Relaxed structures: Pb2ZrSnSe6

Shear strain was applied to Pb2ZrSnSe6 between [100] and [010]. The strain is the decrease of the right angle between them, in hundredths of a radian. Indices refer to the conventional cell of the ordered crystal (Cm). Only the atoms relaxed in the strained cells.

Pb2ZrSnSe6 (Cm), relaxed in PBEsol (VASP):
{"group": "Cm", "cell": {"a": 12.78, "b": 8.664, "c": 5.704, "beta": 97.02}, "sites": [["Pb", "4b", 0.3206, 0.2528, 0.9088], ["Se", "2a", 0.1909, 0.5, 0.6015], ["Se", "2a", 0.2274, 0, 0.5566], ["Se", "2a", 0.4775, 0, 0.0297], ["Se", "2a", 0.4881, 0.5, 0.0428], ["Se", "4b", 0.4146, 0.2714, 0.475], ["Sn", "2a", 0.0381, 0, 0.6292], ["Zr", "2a", 0.0006, 0.5, 0.5866]]}

Pb2ZrSnSe6 (Cm), +0.75% shear strain between [100] and [010], relaxed in r2SCAN (VASP):
10
Lattice="6.5646 -4.2956 -0.1159 6.5982 4.3433 -0.1164 -0.8132 -0.0026 5.981" pbc="T T T"
Se 6.331 0.014 -0.034
Se 12.976 0.031 -0.03
Se 5.089 -2.294 2.773
Se 5.104 2.331 2.772
Se 2.331 0.014 3.354
Zr 6.172 0.017 3.505
Se 8.602 0.044 3.469
Sn -0.095 -0.009 3.861
Pb 3.527 -2.154 5.244
Pb 3.546 2.201 5.25

Pb2ZrSnSe6 (Cm), +0.75% shear strain between [100] and [010], relaxed in PBEsol (VASP):
10
Lattice="6.3732 -4.3088 -0.0038 6.4058 4.3566 -0.0038 -0.693 -0.0026 5.6621" pbc="T T T"
Se 6.081 0.014 0.164
Se 12.596 0.032 0.234
Se 4.962 -2.332 2.687
Se 4.977 2.37 2.686
Se 2.521 0.018 3.151
Zr 5.991 0.018 3.318
Se 8.413 0.045 3.401
Sn 0.051 -0.009 3.562
Pb 3.46 -2.171 5.142
Pb 3.473 2.212 5.143

Pb2ZrSnSe6 (Cm), +1.5% shear strain between [100] and [010], relaxed in r2SCAN (VASP):
10
Lattice="6.5479 -4.2718 -0.1156 6.615 4.3671 -0.1167 -0.8132 -0.0051 5.981" pbc="T T T"
Se 6.331 0.028 -0.034
Se 12.977 0.063 -0.031
Se 5.082 -2.276 2.774
Se 5.111 2.348 2.772
Se 2.331 0.028 3.354
Zr 6.173 0.035 3.505
Se 8.602 0.089 3.47
Sn -0.096 -0.019 3.861
Pb 3.519 -2.13 5.242
Pb 3.555 2.226 5.253

Pb2ZrSnSe6 (Cm), +1.5% shear strain between [100] and [010], relaxed in PBEsol (VASP):
10
Lattice="6.3569 -4.2849 -0.0038 6.422 4.3805 -0.0039 -0.693 -0.0052 5.6621" pbc="T T T"
Se 6.081 0.028 0.164
Se 12.597 0.064 0.234
Se 4.955 -2.314 2.688
Se 4.984 2.388 2.685
Se 2.521 0.036 3.151
Zr 5.991 0.036 3.318
Se 8.412 0.09 3.401
Sn 0.051 -0.018 3.561
Pb 3.454 -2.15 5.142
Pb 3.48 2.234 5.144

Pb2ZrSnSe6 (Cm), +2.25% shear strain between [100] and [010], relaxed in r2SCAN (VASP):
10
Lattice="6.5311 -4.248 -0.1153 6.6318 4.3909 -0.117 -0.8132 -0.0077 5.981" pbc="T T T"
Se 6.332 0.042 -0.034
Se 12.977 0.094 -0.031
Se 5.074 -2.258 2.774
Se 5.118 2.366 2.771
Se 2.33 0.042 3.354
Zr 6.173 0.052 3.504
Se 8.602 0.134 3.47
Sn -0.096 -0.028 3.86
Pb 3.511 -2.105 5.24
Pb 3.564 2.25 5.256

Pb2ZrSnSe6 (Cm), +2.25% shear strain between [100] and [010], relaxed in PBEsol (VASP):
10
Lattice="6.3406 -4.261 -0.0038 6.4383 4.4044 -0.0039 -0.693 -0.0077 5.6621" pbc="T T T"
Se 6.081 0.043 0.164
Se 12.598 0.096 0.233
Se 4.947 -2.296 2.689
Se 4.99 2.406 2.684
Se 2.521 0.053 3.153
Zr 5.99 0.054 3.318
Se 8.411 0.136 3.401
Sn 0.051 -0.029 3.559
Pb 3.449 -2.129 5.142
Pb 3.487 2.256 5.146
